Tetragonal Pb2HgCl6 from first principles

Pb2HgCl6 was derived from Pb2HgF6 (I4/mmm; itself made from Ba2ZnF6 by substitution) by replacing F by Cl.

We optimised the atoms and lattice with plane-wave PBEsol in our DFT code, keeping the symmetry. We then ran the hybrid HSE06 (our DFT code) on the result. For comparison we relaxed it with the machine-learned potential SevenNet-0.

Computing times, on virtual CPUs of a shared Intel Xeon (Granite Rapids) server
Method | k-points | One run
PBEsol (our DFT code) | 6×6×6 | 71 s on 1 CPU
r2SCAN (our DFT code) | 6×6×6 | 78 s on 1 CPU
HSE06 (our DFT code) | 3×3×3 | 3.1 min on 1 CPU
SevenNet-0 | n/a | under 1 s on 1 CPU
One run is the wall time to compute the 9-atom cell from scratch, at fixed geometry with those k-points, plus any analysis of its bands, orbitals and charges, which differs between methods.

A machine-learned potential finds that this structure, once disturbed, distorts and gains at least 177 meV per atom. The HSE06 k-mesh misses a band edge, which was reached by a step of 0.60 eV along the PBEsol bands. Spin-orbit coupling is left out of the properties listed below, though the crystal holds Hg and Pb.

data_Pb2HgCl6
_symmetry_space_group_name_H-M 'I4/mmm'
_symmetry_Int_Tables_number 139
_cell_length_a 5.345
_cell_length_b 5.345
_cell_length_c 16.836
_cell_angle_alpha 90
_cell_angle_beta 90
_cell_angle_gamma 90
loop_
_atom_site_label
_atom_site_fract_x
_atom_site_fract_y
_atom_site_fract_z
Cl1 0 0 0.3485
Cl2 0 0.5 0
Cl3 0 0.5 0.25
Hg1 0 0 0.5
Pb1 0 0 0.181

Property | Method and value
Band gap (eV) | PBEsol gives 0.56, HSE06 gives 1.73
Formation energy (eV/atom) | PBEsol gives −0.841, SevenNet-0 gives −0.854
Volume per atom (Å³) | PBEsol gives 26.72, SevenNet-0 gives 28.59
Harmonic-mean electron mass (m_e) | PBEsol gives 0.397
Harmonic-mean hole mass (m_e) | PBEsol gives 0.53

In PBEsol the gap is indirect; the valence edge is mainly Cl p; the conduction edge is mainly Hg s and Pb p. In GPAW, PBEsol gives a band gap of 0.65 eV.

At 0 K, PBEsol finds a vibration that is very soft or unstable.